Trigonal Hf2PdAl3 from first principles

This crystal was derived from Hf2CuAl3 (R-3m) by replacing Cu by Pd.

Method
VASP relaxed the cell in PBE, with PBE PAW potentials (Al, Pd, Hf_pv), a 500 eV cutoff, Gaussian smearing of 0.1 eV. That geometry also served for r2SCAN (VASP). A copy was also relaxed with the machine-learned potential MACE-MPA-0.

Computing times, on virtual CPUs of a shared server
Method | k-points | One run
PBE (VASP) | 8×8×8 | 75 s on 1 CPU
r2SCAN (VASP) | 8×8×8 | 4.9 min on 2 CPUs
MACE-MPA-0 | n/a | under 1 s on 1 CPU
One run is the wall time to compute the 6-atom cell from scratch, at fixed geometry with those k-points, plus any analysis of its bands, orbitals and charges, which differs between methods.

The density of states is a broadened average over interpolated bands, and can be 20% or more from the value at the Fermi level itself.

Properties
Property | Method and value
Formation energy (eV/atom) | PBE gives −0.623, MACE-MPA-0 gives −0.639
Volume per atom (Å³) | PBE gives 17.15, MACE-MPA-0 gives 17.20
Bulk modulus (GPa) | MACE-MPA-0 gives 136
Density of states at E_F (states/eV per atom) | PBE gives 0.88, r2SCAN gives 0.74

It has no band gap in PBE, and the states at the Fermi level are mainly Hf d.

Stability
At 0 K, MACE-MPA-0 finds no imaginary vibration in a supercell of 48 atoms.

Structure
The crystal is trigonal, R-3m (No. 166, hexagonal axes), with a = 5.320 Å, c = 12.590 Å. Its sites are Al 9e (0, 1/2, 0); Pd 3b (0, 0, 1/2); Hf 6c (0, 0, 0.1254).